Relaxed structures: MgYAu2

One point defect at a time was put into MgYAu2: Y vacancy; Au vacancy. The perfect cell has 32 atoms. Its lattice was held, and the atoms relaxed.

MgYAu2 (P4/mmm), relaxed in TM (VASP):
{"group": "P4/mmm", "cell": {"a": 3.409, "c": 6.882}, "sites": [["Au", "2h", 0.5, 0.5, 0.2719], ["Mg", "1b", 0, 0, 0.5], ["Y", "1a", 0, 0, 0]]}
